Relaxed structures: Zr3Si3N8

In Zr3Si3N8, one N atom in 16 (next to 3 Zr) was replaced by C, O or Ge. All runs used one cell of 28 atoms, in which the atoms and the lattice relaxed.

C substituting for N (next to 3 Zr) in Zr3Si3N8 (R3), 1 in 16, spin-polarized, relaxed in r2SCAN (VASP):
{"group": "R3", "cell": {"a": 9.249, "c": 13.421}, "sites": [["C", "3a", 0, 0, 0.2175], ["N", "3a", 0, 0, 0.0455], ["N", "3a", 0, 0, 0.5402], ["N", "3a", 0, 0, 0.7456], ["N", "9b", 0.0064, 0.5416, 0.9706], ["N", "9b", 0.0098, 0.5438, 0.4696], ["N", "9b", 0.1118, 0.3606, 0.1021], ["N", "9b", 0.1133, 0.3595, 0.6026], ["Si", "9b", 0.1669, 0.4466, 0.7236], ["Si", "9b", 0.1701, 0.4492, 0.222], ["Zr", "9b", 0.2072, 0.7811, 0.9449], ["Zr", "9b", 0.211, 0.7839, 0.4482]]}

C substituting for N (next to 3 Zr) in Zr3Si3N8 (R3), 1 in 16, spin-polarized, relaxed in PBEsol (GPAW):
{"group": "R3", "cell": {"a": 9.188, "c": 13.363}, "sites": [["C", "3a", 0, 0, 0.2043], ["N", "3a", 0, 0, 0.0453], ["N", "3a", 0, 0, 0.5391], ["N", "3a", 0, 0, 0.7384], ["N", "9b", 0.0157, 0.5441, 0.9728], ["N", "9b", 0.017, 0.5458, 0.4723], ["N", "9b", 0.1135, 0.3607, 0.1021], ["N", "9b", 0.1142, 0.3585, 0.6031], ["Si", "9b", 0.1681, 0.4461, 0.7253], ["Si", "9b", 0.1722, 0.4487, 0.2232], ["Zr", "9b", 0.2118, 0.4281, 0.4481], ["Zr", "9b", 0.214, 0.4295, 0.944]]}

O substituting for N (next to 3 Zr) in Zr3Si3N8 (R3), 1 in 16, relaxed in r2SCAN (VASP):
{"group": "R3", "cell": {"a": 9.235, "c": 13.413}, "sites": [["N", "3a", 0, 0, 0.0424], ["N", "3a", 0, 0, 0.5382], ["N", "3a", 0, 0, 0.7452], ["N", "9b", 0.0032, 0.5436, 0.4701], ["N", "9b", 0.0123, 0.5441, 0.9685], ["N", "9b", 0.1102, 0.3558, 0.1007], ["N", "9b", 0.1108, 0.3583, 0.6007], ["O", "3a", 0, 0, 0.2461], ["Si", "9b", 0.1714, 0.4479, 0.2205], ["Si", "9b", 0.1727, 0.4489, 0.7208], ["Zr", "9b", 0.2083, 0.7821, 0.447], ["Zr", "9b", 0.2099, 0.4236, 0.9477]]}

O substituting for N (next to 3 Zr) in Zr3Si3N8 (R3), 1 in 16, relaxed in PBEsol (GPAW):
{"group": "R3", "cell": {"a": 9.184, "c": 13.374}, "sites": [["N", "3a", 0, 0, 0.0419], ["N", "3a", 0, 0, 0.5357], ["N", "3a", 0, 0, 0.7385], ["N", "9b", 0.0101, 0.546, 0.4725], ["N", "9b", 0.017, 0.546, 0.9704], ["N", "9b", 0.1108, 0.3547, 0.1003], ["N", "9b", 0.1116, 0.3574, 0.6004], ["O", "3a", 0, 0, 0.2432], ["Si", "9b", 0.1734, 0.4479, 0.2209], ["Si", "9b", 0.1748, 0.4477, 0.7213], ["Zr", "9b", 0.2064, 0.4245, 0.9481], ["Zr", "9b", 0.2132, 0.4276, 0.4464]]}

Ge substituting for N (next to 3 Zr) in Zr3Si3N8 (R3), 1 in 16, spin-polarized, relaxed in r2SCAN (VASP):
{"group": "R3", "cell": {"a": 9.466, "c": 13.42}, "sites": [["Ge", "3a", 0, 0, 0.2093], ["N", "3a", 0, 0, 0.0505], ["N", "3a", 0, 0, 0.5369], ["N", "3a", 0, 0, 0.7502], ["N", "9b", 0.0145, 0.5512, 0.4679], ["N", "9b", 0.1036, 0.3607, 0.1005], ["N", "9b", 0.1181, 0.3617, 0.602], ["N", "9b", 0.1349, 0.7804, 0.3019], ["Si", "9b", 0.164, 0.4387, 0.725], ["Si", "9b", 0.1668, 0.4547, 0.2196], ["Zr", "9b", 0.1572, 0.7649, 0.9532], ["Zr", "9b", 0.214, 0.4327, 0.4476]]}

Ge substituting for N (next to 3 Zr) in Zr3Si3N8 (R3), 1 in 16, spin-polarized, relaxed in PBEsol (GPAW):
{"group": "R3", "cell": {"a": 9.411, "c": 13.394}, "sites": [["Ge", "3a", 0, 0, 0.2089], ["N", "3a", 0, 0, 0.0496], ["N", "3a", 0, 0, 0.5355], ["N", "3a", 0, 0, 0.7417], ["N", "9b", 0.0215, 0.5524, 0.4698], ["N", "9b", 0.1048, 0.3605, 0.1], ["N", "9b", 0.1203, 0.3622, 0.6018], ["N", "9b", 0.1332, 0.7823, 0.3035], ["Si", "9b", 0.1663, 0.4394, 0.7258], ["Si", "9b", 0.1673, 0.4549, 0.2199], ["Zr", "9b", 0.1565, 0.7675, 0.9535], ["Zr", "9b", 0.2104, 0.4347, 0.4471]]}
